Relaxed structures: NiSb2

Films of NiSb2 with (100) faces were cut to different thicknesses. Each has the bulk's composition, and bare surfaces. The in-plane lattice was held at the bulk's, and all atoms relaxed.

The (100) surface of NiSb2 (Pnnm), 5.2 Å film, relaxed in PBE (VASP):
6
Lattice="6.3692 0 0 0 3.8955 0 0 0 17.9141" pbc="T T F"
Sb 1.02 1.948 6.613
Ni 3.101 1.948 7.893
Sb 5.433 1.948 8.751
Sb 2.248 0 9.163
Ni 6.286 0 10.021
Sb 4.205 0 11.301

The (100) surface of NiSb2 (Pnnm), 7.8 Å film, relaxed in PBE (VASP):
9
Lattice="6.3692 0 0 0 3.8955 0 0 0 20.5245" pbc="T T F"
Sb 1.139 1.948 6.549
Ni 3.214 1.948 7.902
Sb 5.595 1.948 8.723
Sb 2.194 0 9.002
Ni 0 0 10.262
Sb 4.175 0 11.522
Sb 0.774 1.948 11.801
Ni 3.156 1.948 12.622
Sb 5.23 1.948 13.975

The (100) surface of NiSb2 (Pnnm), 10.4 Å film, relaxed in PBE (VASP):
12
Lattice="6.3692 0 0 0 3.8955 0 0 0 23.135" pbc="T T F"
Sb 1.034 1.948 6.582
Ni 3.143 1.948 7.886
Sb 5.505 1.948 8.766
Sb 2.21 0 9.054
Ni 6.357 0 10.305
Sb 4.044 0 11.387
Sb 0.859 1.948 11.748
Ni 3.172 1.948 12.83
Sb 5.395 1.948 14.081
Sb 2.32 0 14.369
Ni 6.328 0 15.249
Sb 4.219 0 16.553

The (100) surface of NiSb2 (Pnnm), 13.1 Å film, relaxed in PBE (VASP):
15
Lattice="6.3692 0 0 0 3.8955 0 0 0 25.7455" pbc="T T F"
Sb 1.105 1.948 6.557
Ni 3.199 1.948 7.887
Sb 5.566 1.948 8.736
Sb 2.26 0 9.056
Ni 0.03 0 10.287
Sb 4.105 0 11.416
Sb 0.892 1.948 11.737
Ni 3.185 1.948 12.873
Sb 5.477 1.948 14.008
Sb 2.265 0 14.33
Ni 6.339 0 15.459
Sb 4.109 0 16.69
Sb 0.803 1.948 17.009
Ni 3.17 1.948 17.858
Sb 5.264 1.948 19.188
